Relaxed structures: GeSi3C3Sn

In GeSi3C3Sn, one C atom in 12 (site 6 of 6) was replaced by N, P or As. All runs used one cell of 32 atoms, in which the atoms and the lattice relaxed.

GeSi3C3Sn (P1), relaxed in r2SCAN:
32
Lattice="0.0001 6.6074 -0.0001 1.5142 3.3038 -5.7574 -11.6269 1.6517 -0.0128" pbc="T T T"
Sn -8.187 4.956 -5.27
Sn -8.187 8.259 -5.27
Ge -1.707 3.303 -4.543
Ge -1.707 6.607 -4.543
C -4.889 4.955 -4.072
C -4.889 8.259 -4.072
Si 0.542 3.303 -3.929
C -7.682 6.607 -3.947
Si 0.542 6.607 -3.929
C -7.682 9.911 -3.947
Si -5.802 3.303 -3.635
Si -2.968 4.955 -3.601
Si -5.802 6.607 -3.635
Si -2.968 8.258 -3.601
C -10.707 3.303 -2.887
C -10.707 6.607 -2.887
Si -8.844 3.304 -2.392
Si -8.844 6.607 -2.392
C -2.229 1.652 -1.781
C -2.229 4.956 -1.781
Ge -5.12 3.305 -1.509
Ge -5.12 6.608 -1.509
C -8.56 4.956 -1.409
C -8.56 8.259 -1.409
Si -0.36 1.652 -1.234
Si -0.36 4.955 -1.234
Si -2.894 3.304 -1.056
Si -2.894 6.608 -1.056
Sn -6.604 1.653 -0.46
Sn -6.604 4.957 -0.46
C -0.171 3.304 -0.1
C -0.171 6.607 -0.1

GeSi3C3Sn (P1), relaxed in PBEsol:
32
Lattice="0.0006 6.4996 -0.0003 1.502 3.2502 -5.7689 -11.6593 1.6239 -0.0466" pbc="T T T"
Sn -8.236 4.874 -5.322
Sn -8.236 8.124 -5.322
Ge -1.711 3.25 -4.562
Ge -1.71 6.499 -4.562
C -4.926 4.874 -4.091
C -4.926 8.124 -4.091
C -7.729 6.499 -3.979
C -7.728 9.749 -3.979
Si 0.546 3.25 -3.936
Si 0.546 6.5 -3.936
Si -5.857 3.25 -3.673
Si -5.857 6.499 -3.673
Si -3.042 4.874 -3.576
Si -3.042 8.124 -3.577
C -10.745 3.249 -2.921
C -10.745 6.499 -2.921
Si -8.882 3.249 -2.43
Si -8.882 6.499 -2.43
C -2.204 1.625 -1.802
C -2.204 4.875 -1.803
Ge -5.097 3.25 -1.551
Ge -5.097 6.499 -1.551
C -8.594 4.874 -1.444
C -8.594 8.124 -1.444
Si -0.343 1.625 -1.245
Si -0.342 4.875 -1.245
Si -2.853 3.25 -1.065
Si -2.853 6.5 -1.065
Sn -6.654 1.625 -0.465
Sn -6.654 4.875 -0.466
C -0.182 3.25 -0.101
C -0.182 6.5 -0.102

GeSi3C3Sn (P1), relaxed in HSE06:
32
Lattice="0.0001 6.6205 0.0005 1.5137 3.3098 -5.7285 -11.5909 1.6549 -0.0042" pbc="T T T"
Sn -8.159 4.965 -5.232
Sn -8.159 8.275 -5.232
Ge -1.711 3.31 -4.512
Ge -1.711 6.62 -4.512
C -4.887 4.965 -4.058
C -4.887 8.275 -4.057
Si 0.541 3.31 -3.907
C -7.662 6.62 -3.926
Si 0.542 6.62 -3.907
C -7.662 9.93 -3.926
Si -5.785 3.31 -3.61
Si -2.967 4.965 -3.586
Si -5.785 6.62 -3.61
Si -2.967 8.275 -3.586
C -10.67 3.31 -2.86
C -10.67 6.62 -2.86
Si -8.813 3.31 -2.367
Si -8.813 6.62 -2.367
C -2.217 1.655 -1.776
C -2.217 4.966 -1.775
Ge -5.092 3.31 -1.49
Ge -5.091 6.62 -1.49
C -8.53 4.965 -1.384
C -8.53 8.275 -1.383
Si -0.355 1.655 -1.234
Si -0.355 4.965 -1.233
Si -2.863 3.31 -1.048
Si -2.863 6.621 -1.048
Sn -6.571 1.655 -0.464
Sn -6.571 4.965 -0.464
C -0.171 3.31 -0.097
C -0.171 6.62 -0.097

P substituting for C (site 6 of 6) in GeSi3C3Sn (P1), 1 in 12, relaxed in r2SCAN:
32
Lattice="-0.0012 6.7162 0.0042 1.539 3.3539 -5.8354 -11.7074 1.6814 0.0179" pbc="T T T"
Sn -8.218 5.038 -5.335
Sn -8.204 8.396 -5.336
Ge -1.77 3.352 -4.602
Ge -1.773 6.73 -4.6
Si 0.494 3.13 -4.149
C -4.875 5.039 -4.056
Si 0.496 6.945 -4.148
C -4.898 8.397 -4.118
C -7.663 6.715 -4.012
C -7.72 10.077 -3.996
Si -5.823 3.353 -3.694
Si -5.784 6.723 -3.68
Si -2.942 5.039 -3.579
Si -2.988 8.4 -3.63
C -10.755 3.36 -2.91
P -10.822 6.717 -2.918
Si -8.867 3.36 -2.411
Si -8.651 6.717 -2.356
C -2.249 1.679 -1.783
C -2.315 5.039 -1.716
Ge -5.18 3.298 -1.554
Ge -5.214 6.743 -1.511
C -8.544 5.025 -1.394
C -8.565 8.409 -1.394
Si -0.366 1.68 -1.241
Si -2.972 3.332 -1.056
Si -2.987 6.744 -1.056
Si -0.523 5.039 -1.048
Sn -6.622 1.693 -0.374
Sn -6.567 4.991 -0.435
C -0.175 3.383 -0.084
C -0.182 6.694 -0.081

P substituting for C (site 6 of 6) in GeSi3C3Sn (P1), 1 in 12, relaxed in PBEsol:
32
Lattice="-0.0067 6.5499 0.0078 1.4941 3.2666 -5.857 -11.7622 1.6493 -0.0797" pbc="T T T"
Sn -8.325 4.92 -5.458
Sn -8.253 8.201 -5.459
Ge -1.826 3.311 -4.646
Ge -1.796 6.547 -4.635
C -4.944 8.198 -4.323
Si 0.443 3.069 -4.176
Si 0.486 6.759 -4.157
C -7.736 6.555 -4.111
C -7.805 9.839 -4.085
Si -5.893 3.261 -3.851
C -4.895 4.933 -3.861
Si -5.857 6.596 -3.81
Si -3.092 8.198 -3.642
Si -3.047 4.933 -3.481
C -10.837 3.303 -3.021
P -10.892 6.547 -3.006
Si -8.943 3.285 -2.522
Si -8.706 6.564 -2.459
C -2.22 1.643 -1.818
Ge -5.212 2.943 -1.684
C -2.323 4.913 -1.68
Ge -5.236 6.777 -1.626
C -8.56 4.904 -1.492
C -8.691 8.219 -1.534
Si -0.36 1.645 -1.255
Si -3.008 3.227 -1.081
Si -3.004 6.603 -1.079
Si -0.526 4.913 -1.038
Sn -6.529 4.827 -0.617
Sn -6.851 1.609 -0.227
C -0.143 3.286 -0.075
C -0.196 6.551 -0.078

P substituting for C (site 6 of 6) in GeSi3C3Sn (P1), 1 in 12, relaxed in HSE06:
32
Lattice="-0.0003 6.6981 0.0013 1.54 3.3476 -5.8204 -11.6759 1.6753 0.0265" pbc="T T T"
Sn -8.198 5.024 -5.313
Sn -8.178 8.372 -5.318
Ge -1.767 3.341 -4.59
Ge -1.768 6.713 -4.59
Si 0.497 3.113 -4.142
Si 0.501 6.935 -4.143
C -4.894 8.375 -4.119
C -4.872 5.024 -4.035
C -7.649 6.697 -4.002
C -7.705 10.048 -3.987
Si -5.815 3.341 -3.676
Si -5.776 6.709 -3.667
Si -2.944 5.026 -3.567
Si -2.991 8.377 -3.621
C -10.721 3.351 -2.884
P -10.79 6.698 -2.904
Si -8.84 3.351 -2.389
Si -8.624 6.697 -2.34
C -2.228 1.674 -1.788
C -2.305 5.025 -1.717
Ge -5.158 3.281 -1.54
Ge -5.187 6.747 -1.505
C -8.513 5.011 -1.374
C -8.54 8.385 -1.373
Si -0.35 1.674 -1.249
Si -2.943 3.32 -1.056
Si -2.954 6.729 -1.056
Si -0.52 5.025 -1.045
Sn -6.611 1.692 -0.355
Sn -6.536 4.989 -0.438
C -0.17 3.37 -0.089
C -0.179 6.678 -0.086

As substituting for C (site 6 of 6) in GeSi3C3Sn (P1), 1 in 12, relaxed in r2SCAN:
32
Lattice="-0.0003 6.7453 0.0006 1.549 3.3719 -5.8445 -11.7352 1.6871 0.0293" pbc="T T T"
Sn -8.236 5.063 -5.333
Sn -8.221 8.428 -5.336
Ge -1.778 3.358 -4.609
Ge -1.788 6.761 -4.605
Si 0.486 3.054 -4.211
Si 0.485 7.066 -4.214
C -4.91 8.437 -4.117
C -4.885 5.058 -4.046
C -7.66 6.744 -4.014
C -7.736 10.119 -3.997
Si -5.841 3.367 -3.678
Si -5.789 6.754 -3.674
Si -2.937 5.052 -3.574
Si -2.997 8.438 -3.64
As -10.865 6.747 -2.959
C -10.767 3.374 -2.878
Si -8.883 3.374 -2.393
Si -8.639 6.745 -2.347
C -2.247 1.687 -1.788
C -2.34 5.062 -1.704
Ge -5.189 3.318 -1.541
Ge -5.227 6.786 -1.501
C -8.544 5.047 -1.377
C -8.565 8.443 -1.375
Si -0.347 1.686 -1.247
Si -2.979 3.341 -1.054
Si -2.996 6.78 -1.058
Si -0.552 5.062 -1.019
Sn -6.626 1.714 -0.357
Sn -6.566 5.02 -0.427
C -0.169 3.397 -0.102
C -0.175 6.724 -0.1

As substituting for C (site 6 of 6) in GeSi3C3Sn (P1), 1 in 12, relaxed in PBEsol:
32
Lattice="-0.0082 6.6006 0.0067 1.5318 3.2925 -5.8716 -11.7656 1.6646 -0.0032" pbc="T T T"
Sn -8.305 4.965 -5.394
Sn -8.234 8.268 -5.411
Ge -1.784 6.611 -4.651
Ge -1.807 3.333 -4.649
Si 0.463 3.014 -4.235
Si 0.495 6.893 -4.225
C -4.927 8.265 -4.246
C -7.703 6.615 -4.06
C -7.793 9.916 -4.029
C -4.905 4.978 -3.894
Si -5.886 3.284 -3.77
Si -5.838 6.657 -3.734
Si -3.059 8.263 -3.642
Si -3.022 4.98 -3.503
As -10.895 6.61 -2.974
C -10.812 3.327 -2.929
Si -8.922 3.32 -2.442
Si -8.649 6.616 -2.383
C -2.214 1.659 -1.826
C -2.346 4.956 -1.685
Ge -5.214 2.984 -1.612
Ge -5.229 6.776 -1.557
C -8.533 4.947 -1.414
C -8.646 8.287 -1.426
Si -0.337 1.661 -1.272
Si -2.996 3.253 -1.082
Si -2.987 6.661 -1.071
Si -0.551 4.954 -1.021
Sn -6.512 4.855 -0.529
Sn -6.804 1.594 -0.199
C -0.152 3.314 -0.099
C -0.201 6.604 -0.1

As substituting for C (site 6 of 6) in GeSi3C3Sn (P1), 1 in 12, relaxed in HSE06:
32
Lattice="-0.0001 6.7339 0.0007 1.5507 3.3662 -5.8261 -11.7044 1.6839 0.0406" pbc="T T T"
Sn -8.214 5.054 -5.304
Sn -8.197 8.414 -5.308
Ge -1.775 3.351 -4.589
Ge -1.782 6.754 -4.589
Si 0.49 3.04 -4.203
Si 0.491 7.063 -4.206
C -4.909 8.422 -4.104
C -4.882 5.05 -4.034
C -7.647 6.732 -3.998
C -7.723 10.102 -3.979
Si -5.832 3.362 -3.657
Si -5.782 6.742 -3.653
Si -2.937 5.049 -3.56
Si -3 8.423 -3.622
As -10.835 6.735 -2.942
C -10.734 3.368 -2.848
Si -8.859 3.369 -2.367
Si -8.616 6.733 -2.323
C -2.229 1.681 -1.789
C -2.328 5.053 -1.702
Ge -5.162 3.31 -1.525
Ge -5.201 6.777 -1.486
Si -0.333 1.682 -1.254
C -8.518 5.039 -1.35
C -8.54 8.429 -1.347
Si -2.946 3.332 -1.051
Si -2.964 6.769 -1.052
Si -0.546 5.053 -1.013
Sn -6.606 1.71 -0.35
Sn -6.543 5.012 -0.42
C -0.164 3.385 -0.107
C -0.171 6.717 -0.104
